Relaxed structures: FeB

Biaxial strain was applied to FeB in the (100) plane. Positive strain is tensile. The atoms and the rest of the lattice relaxed, so that the only stress is the imposed one.

FeB (Pnma), -2.4% biaxial strain in the (100) plane, spin-polarized, relaxed in PBE (VASP):
{"group": "Pnma", "cell": {"a": 5.559, "b": 2.877, "c": 3.899}, "sites": [["B", "4c", 0.0343, 0.25, 0.8786], ["Fe", "4c", 0.1788, 0.25, 0.3819]]}

FeB (Pnma), -1.2% biaxial strain in the (100) plane, spin-polarized, relaxed in PBE (VASP):
{"group": "Pnma", "cell": {"a": 5.482, "b": 2.913, "c": 3.947}, "sites": [["B", "4c", 0.0343, 0.25, 0.8799], ["Fe", "4c", 0.1784, 0.25, 0.3809]]}

FeB (Pnma), +1.2% biaxial strain in the (100) plane, spin-polarized, relaxed in PBE (VASP):
{"group": "Pnma", "cell": {"a": 5.33, "b": 2.983, "c": 4.042}, "sites": [["B", "4c", 0.0348, 0.25, 0.8821], ["Fe", "4c", 0.177, 0.25, 0.3776]]}

FeB (Pnma), +2.4% biaxial strain in the (100) plane, spin-polarized, relaxed in PBE (VASP):
{"group": "Pnma", "cell": {"a": 5.257, "b": 3.019, "c": 4.09}, "sites": [["B", "4c", 0.0353, 0.25, 0.8829], ["Fe", "4c", 0.176, 0.25, 0.3755]]}

FeB (Pnma), +2.4% biaxial strain in the (100) plane, other dimensions held, spin-polarized, relaxed in PBE (VASP):
{"group": "Pnma", "cell": {"a": 5.405, "b": 3.019, "c": 4.09}, "sites": [["B", "4c", 0.0345, 0.25, 0.8837], ["Fe", "4c", 0.1776, 0.25, 0.378]]}
